Crystal record: InAl3GaSb5 (Pm)

InAl3GaSb5 was modelled from InGa4Sb5 (R3m) by replacing 75% of the Ga by Al in an ordered pattern.

PBEsol: plane-wave DFT (VASP), gave the structure
B3LYP: hybrid DFT (VASP), at the PBEsol geometry
PET-OMat-S: machine-learned potential, relaxed for itself

Computing times, on virtual CPUs of a shared server
Method | k-points | One run
PBEsol (VASP) | 5×3×1 | 6.8 min on 1 CPU
r2SCAN (VASP) | 5×3×1 | 13 min on 2 CPUs
B3LYP (VASP) | 3×2×1 | 7.5 min on 4 CPUs
PET-OMat-S | n/a | under 1 s on 1 CPU
One run is the wall time to compute the 20-atom cell from scratch, at fixed geometry with those k-points, plus any analysis of its bands, orbitals and charges, which differs between methods.

The crystal is monoclinic (Pm). Its primitive cell in fractional coordinates:
a, b, c = 4.419, 7.612, 18.118 Å; α, β, γ = 97.89°, 90°, 90°
Al 0 0.9977 0.9944
Al 0.5 0.4987 0.9947
Al 0.5 0.0993 0.798
Al 0.5 0.7007 0.6025
Al 0 0.8018 0.4062
Al 0.5 0.3015 0.4062
Ga 0 0.5983 0.798
Ga 0 0.2011 0.6021
In 0.5 0.8997 0.1988
In 0 0.3996 0.1986
Sb 0 0.9469 0.8456
Sb 0.5 0.4497 0.846
Sb 0.5 0.0515 0.6495
Sb 0 0.5492 0.6504
Sb 0 0.1516 0.4543
Sb 0.5 0.6509 0.4538
Sb 0 0.7533 0.2583
Sb 0.5 0.253 0.2582
Sb 0.5 0.848 0.0423
Sb 0 0.3475 0.0419

At 0 K, PET-OMat-S finds no imaginary vibration in a supercell of 40 atoms.

Property | Method and value
Band gap (eV) | PBEsol gives 0.33, B3LYP gives 1.43
Formation energy (eV/atom) | PBEsol gives −0.089, PET-OMat-S gives −0.125
Volume per atom (Å³) | PBEsol gives 30.18, PET-OMat-S gives 31.39
Bulk modulus (GPa) | PET-OMat-S gives 44
Harmonic-mean electron mass (m_e) | PBEsol gives 0.129
Harmonic-mean hole mass (m_e) | PBEsol gives 0.12

In PBEsol the gap is nearly direct in this ordered cell; the valence edge is mainly Sb p; the conduction edge is mainly Ga s and Sb s.